Relaxed structures: Ge8SSe6Te

One point defect at a time was put into Ge8SSe6Te: Ge vacancy (site 4 of 8); Se vacancy (site 1 of 6); Li interstitial. The perfect cell has 32 atoms. Its lattice was held, and the atoms relaxed.

Ge8SSe6Te (P1), relaxed in r2SCAN (doubtful: it relaxed to a cell whose proportions differ from the given one's by over 8%):
32
Lattice="7.3284 -1.9652 0.1697 -0.0003 -7.8614 0.0001 2.3151 -3.9305 -13.3468" pbc="T T T"
Se 7.958 -11.792 -12.388
Se 7.958 -7.861 -12.388
Ge 5.484 -9.828 -11.681
Ge 5.485 -5.897 -11.681
Se 4.018 -7.862 -10.762
Se 4.018 -3.931 -10.762
Ge 8.916 -11.792 -9.984
Ge 8.916 -7.862 -9.984
Te 7.225 -9.827 -9.02
Te 7.226 -5.896 -9.02
Ge 4.788 -7.862 -8.24
Ge 4.788 -3.931 -8.24
Se 3.277 -9.828 -7.356
Se 3.277 -5.897 -7.356
Ge 8.205 -9.824 -6.415
Ge 8.205 -5.893 -6.415
Se 6.668 -7.861 -5.623
Se 6.668 -3.93 -5.623
Ge 4.23 -9.825 -4.905
Ge 4.23 -5.895 -4.905
S 2.878 -7.861 -4.046
S 2.878 -3.93 -4.046
Ge 7.708 -7.86 -3.2
Ge 7.708 -3.93 -3.2
Se 6.225 -9.827 -2.324
Se 6.225 -5.896 -2.324
Ge 3.701 -7.861 -1.729
Ge 3.701 -3.93 -1.729
Se 2.208 -5.895 -0.833
Se 2.208 -1.965 -0.833
Ge 7.156 -5.897 0.102
Ge 7.156 -1.966 0.102

A neutral Ge vacancy (site 4 of 8) in Ge8SSe6Te (P1), 32-atom cell, relaxed in PBEsol:
31
Lattice="6.7374 -1.9652 0.0543 -0.0017 -7.8667 0.001 2.3392 -3.9312 -13.3739" pbc="T T T"
Ge 9.062 -5.908 -13.255
Se 7.432 -11.813 -12.488
Se 7.417 -7.851 -12.486
Ge 5.271 -9.86 -11.759
Ge 5.268 -5.878 -11.768
Se 3.73 -3.925 -10.963
Se 3.77 -7.883 -10.863
Ge 8.477 -11.813 -10.054
Ge 8.401 -7.863 -10.016
Te 6.71 -9.876 -9.113
Te 6.697 -5.867 -9.106
Ge 4.584 -7.871 -8.214
Se 2.998 -9.777 -7.408
Se 3.025 -5.944 -7.391
Ge 1.316 -7.878 -6.671
Ge 7.736 -5.872 -6.488
Se 6.117 -7.818 -5.761
Se 6.154 -3.954 -5.724
Ge 4.137 -5.891 -5.013
Ge 4.048 -9.837 -4.925
S 2.594 -7.897 -4.096
S 2.574 -3.891 -4.101
Ge 7.208 -3.93 -3.379
Ge 7.171 -7.885 -3.33
Se 5.63 -9.825 -2.499
Se 5.652 -5.914 -2.446
Ge 3.537 -7.869 -1.796
Ge 3.513 -3.911 -1.794
Se 1.972 -5.885 -0.903
Se 1.978 -1.97 -0.867
Ge 6.637 -5.891 0.033

A neutral Ge vacancy (site 4 of 8) in Ge8SSe6Te (P1), 32-atom cell, relaxed in r2SCAN (doubtful: it relaxed to a cell whose proportions differ from the given one's by over 8%):
31
Lattice="7.3284 -1.9652 0.1697 -0.0003 -7.8614 0.0001 2.3151 -3.9305 -13.3468" pbc="T T T"
Se 7.998 -11.809 -12.36
Se 8.007 -7.842 -12.365
Ge 5.405 -9.867 -11.712
Ge 5.382 -5.851 -11.673
Se 3.952 -3.911 -10.897
Se 3.953 -7.877 -10.769
Ge 8.945 -11.823 -9.971
Ge 8.93 -7.854 -9.945
Te 7.315 -9.858 -8.989
Te 7.218 -5.892 -9.015
Ge 4.699 -7.866 -8.132
Se 3.172 -9.756 -7.29
Se 3.273 -5.946 -7.301
Ge 1.283 -7.916 -6.662
Ge 8.166 -5.916 -6.387
Se 6.621 -7.811 -5.624
Se 6.772 -3.94 -5.602
Ge 4.264 -5.941 -4.974
Ge 4.19 -9.827 -4.925
S 2.803 -3.88 -4.056
S 2.877 -7.881 -4.014
Ge 7.607 -7.855 -3.253
Ge 7.677 -3.924 -3.231
Se 6.177 -9.815 -2.349
Se 6.191 -5.888 -2.289
Ge 3.677 -3.909 -1.793
Ge 3.722 -7.867 -1.741
Se 2.216 -5.88 -0.873
Se 2.215 -1.969 -0.829
Ge 7.164 -5.886 0.121
Ge 7.235 -1.968 0.143

A neutral Se vacancy (site 1 of 6) in Ge8SSe6Te (P1), 32-atom cell, relaxed in PBEsol:
31
Lattice="6.7374 -1.9652 0.0543 -0.0017 -7.8667 0.001 2.3392 -3.9312 -13.3739" pbc="T T T"
Se 7.509 -11.925 -12.53
Se 7.573 -8.024 -12.491
Ge 5.383 -9.906 -11.921
Ge 5.397 -6.034 -11.775
Se 3.85 -7.993 -10.96
Se 3.861 -4.072 -10.907
Ge 1.842 -9.91 -10.162
Ge 1.89 -6.02 -10.152
Te 6.816 -9.929 -9.159
Te 6.866 -6.017 -9.169
Ge 4.679 -3.977 -8.31
Ge 4.758 -7.926 -8.138
Se 3.095 -9.906 -7.46
Se 3.111 -5.971 -7.392
Ge 7.777 -9.817 -6.506
Ge 7.788 -5.978 -6.503
Se 6.134 -7.891 -5.786
Se 6.206 -3.998 -5.77
Ge 4.102 -9.81 -4.982
Ge 4.077 -5.972 -4.827
S 2.654 -3.904 -4.165
S 2.653 -7.939 -4.144
Ge 7.07 -4.054 -3.301
Se 5.589 -9.935 -2.476
Ge 5.277 -5.731 -2.287
Ge 3.658 -3.767 -2.015
Ge 3.604 -7.799 -1.885
Se 1.961 -6.052 -0.937
Se 2.021 -2.148 -0.906
Ge 0.023 -7.875 -0.137
Ge 6.698 -5.991 -0.066

A neutral Se vacancy (site 1 of 6) in Ge8SSe6Te (P1), 32-atom cell, relaxed in r2SCAN (doubtful: it relaxed to a cell whose proportions differ from the given one's by over 8%):
31
Lattice="7.3284 -1.9652 0.1697 -0.0003 -7.8614 0.0001 2.3151 -3.9305 -13.3468" pbc="T T T"
Se 8.082 -11.966 -12.371
Se 8.049 -8.005 -12.291
Ge 5.499 -9.902 -11.844
Ge 5.658 -6.003 -11.623
Se 4.139 -7.947 -10.833
Se 4.084 -4.051 -10.803
Ge 9.051 -11.88 -9.962
Ge 9.047 -7.988 -9.942
Te 7.291 -9.937 -9.042
Te 7.363 -5.987 -9.03
Ge 4.848 -4.004 -8.28
Ge 4.937 -7.944 -8.199
Se 3.392 -9.889 -7.381
Se 3.345 -5.989 -7.335
Ge 8.201 -9.789 -6.398
Ge 8.217 -6.044 -6.381
Se 6.684 -7.901 -5.653
Se 6.651 -4.025 -5.64
Ge 4.387 -9.77 -4.973
Ge 4.396 -5.902 -4.892
S 2.871 -7.869 -4.118
S 3.121 -3.882 -4.092
Ge 7.414 -4.253 -3.247
Se 6.157 -10.114 -2.362
Ge 5.573 -5.823 -2.035
Ge 4.108 -3.73 -1.991
Ge 3.574 -7.585 -1.936
Se 2.648 -1.911 -0.971
Se 2.043 -5.969 -0.908
Ge 7.06 -6.047 0.029
Ge 7.273 -2.101 0.058

A neutral Li interstitial in Ge8SSe6Te (P1), 32-atom cell, relaxed in PBEsol:
33
Lattice="6.7374 -1.9652 0.0543 -0.0017 -7.8667 0.001 2.3392 -3.9312 -13.3739" pbc="T T T"
Se 7.389 -11.756 -12.557
Se 7.412 -7.831 -12.544
Ge 5.37 -5.936 -11.86
Ge 5.384 -9.886 -11.795
Se 3.779 -7.843 -10.934
Se 3.775 -3.914 -10.946
Ge 1.855 -9.853 -10.257
Ge 1.835 -5.943 -10.239
Te 6.748 -5.882 -9.254
Te 6.767 -9.829 -9.199
Ge 4.778 -7.918 -8.359
Ge 4.722 -3.948 -8.295
Se 3.037 -9.84 -7.502
Se 3.024 -5.875 -7.49
Ge 1.34 -3.984 -6.929
Ge 7.78 -9.845 -6.548
Se 6.099 -7.934 -5.9
Se 6.01 -3.828 -5.858
Ge 4.192 -9.912 -5.061
Ge 3.939 -5.89 -4.977
Li 6.851 -5.902 -4.604
S 2.623 -3.956 -4.16
S 2.424 -7.764 -4.079
Ge 0.655 -6.145 -3.319
Ge 7.289 -3.737 -3.156
Se 5.617 -9.796 -2.471
Se 5.556 -5.81 -2.431
Ge 3.549 -7.814 -1.787
Ge 3.584 -3.998 -1.846
Se 1.933 -5.869 -0.938
Se 1.906 -1.899 -0.929
Ge 6.674 -5.895 -0.043
Ge 6.718 -1.998 0.034
